Relaxed structures: TiTa2Nb3

A uniaxial stress strained TiTa2Nb3 along [110]. Positive strain is tensile. The atoms and the rest of the lattice relaxed, so that the only stress is the imposed one.

TiTa2Nb3 (P4/mmm), relaxed in OFR2 (VASP):
{"group": "P4/mmm", "cell": {"a": 3.278, "c": 9.796}, "sites": [["Nb", "1d", 0.5, 0.5, 0.5], ["Nb", "2h", 0.5, 0.5, 0.1675], ["Ta", "2g", 0, 0, 0.3309], ["Ti", "1a", 0, 0, 0]]}

TiTa2Nb3 (P4/mmm), relaxed in HISS (our DFT code):
{"group": "P4/mmm", "cell": {"a": 3.294, "c": 9.86}, "sites": [["Nb", "1d", 0.5, 0.5, 0.5], ["Nb", "2h", 0.5, 0.5, 0.1675], ["Ta", "2g", 0, 0, 0.3316], ["Ti", "1a", 0, 0, 0]]}

TiTa2Nb3 (P4/mmm), -3% uniaxial strain along [110], relaxed in r2SCAN (our DFT code):
{"group": "Cmmm", "cell": {"a": 4.527, "b": 4.751, "c": 9.915}, "sites": [["Nb", "2c", 0, 0.5, 0.5], ["Nb", "4l", 0, 0.5, 0.1676], ["Ta", "4k", 0, 0, 0.3309], ["Ti", "2a", 0, 0, 0]]}

TiTa2Nb3 (P4/mmm), -3% uniaxial strain along [110], relaxed in PBEsol (our DFT code):
{"group": "Cmmm", "cell": {"a": 4.48, "b": 4.699, "c": 9.852}, "sites": [["Nb", "2c", 0, 0.5, 0.5], ["Nb", "4l", 0, 0.5, 0.1665], ["Ta", "4k", 0, 0, 0.3308], ["Ti", "2a", 0, 0, 0]]}

TiTa2Nb3 (P4/mmm), -3% uniaxial strain along [110], relaxed in OFR2 (VASP):
{"group": "Cmmm", "cell": {"a": 4.497, "b": 4.716, "c": 9.877}, "sites": [["Nb", "2c", 0, 0.5, 0.5], ["Nb", "4l", 0, 0.5, 0.1674], ["Ta", "4k", 0, 0, 0.331], ["Ti", "2a", 0, 0, 0]]}

TiTa2Nb3 (P4/mmm), -3% uniaxial strain along [110], relaxed in HSE06 (our DFT code):
{"group": "Cmmm", "cell": {"a": 4.512, "b": 4.735, "c": 9.948}, "sites": [["Nb", "2c", 0, 0.5, 0.5], ["Nb", "4l", 0, 0.5, 0.1678], ["Ta", "4k", 0, 0, 0.3309], ["Ti", "2a", 0, 0, 0]]}

TiTa2Nb3 (P4/mmm), -1.5% uniaxial strain along [110], relaxed in r2SCAN (our DFT code):
{"group": "Cmmm", "cell": {"a": 4.597, "b": 4.708, "c": 9.876}, "sites": [["Nb", "2c", 0, 0.5, 0.5], ["Nb", "4l", 0, 0.5, 0.1677], ["Ta", "4k", 0, 0, 0.3309], ["Ti", "2a", 0, 0, 0]]}

TiTa2Nb3 (P4/mmm), -1.5% uniaxial strain along [110], relaxed in PBEsol (our DFT code):
{"group": "Cmmm", "cell": {"a": 4.549, "b": 4.657, "c": 9.81}, "sites": [["Nb", "2c", 0, 0.5, 0.5], ["Nb", "4l", 0, 0.5, 0.1666], ["Ta", "4k", 0, 0, 0.3308], ["Ti", "2a", 0, 0, 0]]}

TiTa2Nb3 (P4/mmm), -1.5% uniaxial strain along [110], relaxed in OFR2 (VASP):
{"group": "Cmmm", "cell": {"a": 4.566, "b": 4.674, "c": 9.837}, "sites": [["Nb", "2c", 0, 0.5, 0.5], ["Nb", "4l", 0, 0.5, 0.1675], ["Ta", "4k", 0, 0, 0.331], ["Ti", "2a", 0, 0, 0]]}

TiTa2Nb3 (P4/mmm), -1.5% uniaxial strain along [110], relaxed in HSE06 (our DFT code):
{"group": "Cmmm", "cell": {"a": 4.582, "b": 4.692, "c": 9.903}, "sites": [["Nb", "2c", 0, 0.5, 0.5], ["Nb", "4l", 0, 0.5, 0.1681], ["Ta", "4k", 0, 0, 0.3308], ["Ti", "2a", 0, 0, 0]]}

TiTa2Nb3 (P4/mmm), +1.5% uniaxial strain along [110], relaxed in r2SCAN (our DFT code):
{"group": "Cmmm", "cell": {"a": 4.632, "b": 4.737, "c": 9.794}, "sites": [["Nb", "2c", 0, 0.5, 0.5], ["Nb", "4l", 0, 0.5, 0.1675], ["Ta", "4k", 0, 0, 0.3306], ["Ti", "2a", 0, 0, 0]]}

TiTa2Nb3 (P4/mmm), +1.5% uniaxial strain along [110], relaxed in PBEsol (our DFT code):
{"group": "Cmmm", "cell": {"a": 4.581, "b": 4.688, "c": 9.737}, "sites": [["Nb", "2c", 0, 0.5, 0.5], ["Nb", "4l", 0, 0.5, 0.1665], ["Ta", "4k", 0, 0, 0.3306], ["Ti", "2a", 0, 0, 0]]}

TiTa2Nb3 (P4/mmm), +1.5% uniaxial strain along [110], relaxed in OFR2 (VASP):
{"group": "Cmmm", "cell": {"a": 4.6, "b": 4.705, "c": 9.755}, "sites": [["Nb", "2c", 0, 0.5, 0.5], ["Nb", "4l", 0, 0.5, 0.1674], ["Ta", "4k", 0, 0, 0.3307], ["Ti", "2a", 0, 0, 0]]}

TiTa2Nb3 (P4/mmm), +1.5% uniaxial strain along [110], relaxed in HSE06 (our DFT code):
{"group": "Cmmm", "cell": {"a": 4.616, "b": 4.722, "c": 9.823}, "sites": [["Nb", "2c", 0, 0.5, 0.5], ["Nb", "4l", 0, 0.5, 0.1681], ["Ta", "4k", 0, 0, 0.3303], ["Ti", "2a", 0, 0, 0]]}

TiTa2Nb3 (P4/mmm), +3% uniaxial strain along [110], relaxed in r2SCAN (our DFT code):
{"group": "Cmmm", "cell": {"a": 4.594, "b": 4.807, "c": 9.763}, "sites": [["Nb", "2c", 0, 0.5, 0.5], ["Nb", "4l", 0, 0.5, 0.1674], ["Ta", "4k", 0, 0, 0.3305], ["Ti", "2a", 0, 0, 0]]}

TiTa2Nb3 (P4/mmm), +3% uniaxial strain along [110], relaxed in PBEsol (our DFT code):
{"group": "Cmmm", "cell": {"a": 4.548, "b": 4.757, "c": 9.696}, "sites": [["Nb", "2c", 0, 0.5, 0.5], ["Nb", "4l", 0, 0.5, 0.1663], ["Ta", "4k", 0, 0, 0.3303], ["Ti", "2a", 0, 0, 0]]}

TiTa2Nb3 (P4/mmm), +3% uniaxial strain along [110], relaxed in r2SCAN+SOC (our DFT code):
{"group": "Cmmm", "cell": {"a": 4.596, "b": 4.806, "c": 9.76}, "sites": [["Nb", "2c", 0, 0.5, 0.5], ["Nb", "4l", 0, 0.5, 0.1673], ["Ta", "4k", 0, 0, 0.3306], ["Ti", "2a", 0, 0, 0]]}

TiTa2Nb3 (P4/mmm), +3% uniaxial strain along [110], relaxed in OFR2 (VASP):
{"group": "Cmmm", "cell": {"a": 4.566, "b": 4.775, "c": 9.714}, "sites": [["Nb", "2c", 0, 0.5, 0.5], ["Nb", "4l", 0, 0.5, 0.1672], ["Ta", "4k", 0, 0, 0.3305], ["Ti", "2a", 0, 0, 0]]}

TiTa2Nb3 (P4/mmm), +3% uniaxial strain along [110], relaxed in HSE06 (our DFT code):
{"group": "Cmmm", "cell": {"a": 4.595, "b": 4.792, "c": 9.759}, "sites": [["Nb", "2c", 0, 0.5, 0.5], ["Nb", "4l", 0, 0.5, 0.1682], ["Ta", "4k", 0, 0, 0.3297], ["Ti", "2a", 0, 0, 0]]}

TiTa2Nb3 (P4/mmm), +3% uniaxial strain along [110], other dimensions held, relaxed in r2SCAN (our DFT code):
{"group": "Cmmm", "cell": {"a": 4.667, "b": 4.807, "c": 9.838}, "sites": [["Nb", "2c", 0, 0.5, 0.5], ["Nb", "4l", 0, 0.5, 0.1687], ["Ta", "4k", 0, 0, 0.3307], ["Ti", "2a", 0, 0, 0]]}

TiTa2Nb3 (P4/mmm), +3% uniaxial strain along [110], other dimensions held, relaxed in PBEsol (our DFT code):
{"group": "Cmmm", "cell": {"a": 4.619, "b": 4.757, "c": 9.773}, "sites": [["Nb", "2c", 0, 0.5, 0.5], ["Nb", "4l", 0, 0.5, 0.1675], ["Ta", "4k", 0, 0, 0.3306], ["Ti", "2a", 0, 0, 0]]}

TiTa2Nb3 (P4/mmm), +3% uniaxial strain along [110], other dimensions held, relaxed in OFR2 (VASP):
{"group": "Cmmm", "cell": {"a": 4.636, "b": 4.775, "c": 9.797}, "sites": [["Nb", "2c", 0, 0.5, 0.5], ["Nb", "4l", 0, 0.5, 0.1685], ["Ta", "4k", 0, 0, 0.3308], ["Ti", "2a", 0, 0, 0]]}

TiTa2Nb3 (P4/mmm), +3% uniaxial strain along [110], other dimensions held, relaxed in HSE06 (our DFT code):
{"group": "Cmmm", "cell": {"a": 4.652, "b": 4.792, "c": 9.865}, "sites": [["Nb", "2c", 0, 0.5, 0.5], ["Nb", "4l", 0, 0.5, 0.1693], ["Ta", "4k", 0, 0, 0.3303], ["Ti", "2a", 0, 0, 0]]}
